Relaxed structures: Cu2HgGeS4

The Cu and Ge atoms of Cu2HgGeS4 were arranged in different patterns on the sites that they share. All patterns used one cell of 16 atoms with 6 of these sites, and the atoms and the lattice relaxed.

Cu2HgGeS4 (C2), relaxed in r2SCAN (VASP):
{"group": "C2", "cell": {"a": 7.657, "b": 10.9, "c": 5.416, "beta": 134.99}, "sites": [["Cu", "2a", 0, 0.5, 0], ["Cu", "2b", 0, 0.7501, 0.5], ["Ge", "2b", 0, 0.25, 0.5], ["Hg", "2a", 0, 0.0001, 0], ["S", "4c", 0.2238, 0.365, 0.9906], ["S", "4c", 0.2331, 0.6349, 0.457]]}

Cu2HgGeS4 (started in C2), relaxed in PBEsol (VASP):
{"group": "I-4", "cell": {"a": 5.376, "c": 10.841}, "sites": [["Cu", "2a", 0, 0, 0], ["Cu", "2d", 0, 0.5, 0.75], ["Ge", "2c", 0, 0.5, 0.25], ["Hg", "2b", 0, 0, 0.5], ["S", "8g", 0.2264, 0.2296, 0.1341]]}

Cu2HgGeS4 (Ama2), relaxed in PBEsol (VASP):
{"group": "Ama2", "cell": {"a": 7.874, "b": 7.554, "c": 10.671}, "sites": [["Cu", "4a", 0, 0, 0.5046], ["Cu", "4b", 0.25, 0.2638, 0.2522], ["Ge", "4a", 0, 0, 0.9996], ["Hg", "4b", 0.25, 0.2097, 0.7559], ["S", "4b", 0.25, 0.017, 0.1218], ["S", "4b", 0.25, 0.4726, 0.1033], ["S", "8c", 0.0218, 0.2475, 0.3813]]}

Cu2HgGeS4 (P1), relaxed in PBEsol (VASP):
16
Lattice="-2.7147 2.7208 5.3069 2.7154 -2.7647 5.3303 5.4417 5.4973 -0.0231" pbc="T T T"
S 1.466 1.511 1.439
S 3.982 4.069 1.401
Cu -0.022 2.714 2.66
S 1.262 4.199 3.833
S 4.278 6.655 3.781
S 1.205 -1.217 3.907
S 4.128 1.274 3.968
Ge 0.05 5.397 5.298
Cu 5.409 5.491 5.306
Hg 2.447 2.776 5.593
S 4.221 4.193 6.707
S 1.195 1.127 6.797
Cu 0.017 2.709 7.905
Cu 5.424 2.75 8.008
Ge 2.811 5.437 7.965
Hg 0.238 0.029 10.322
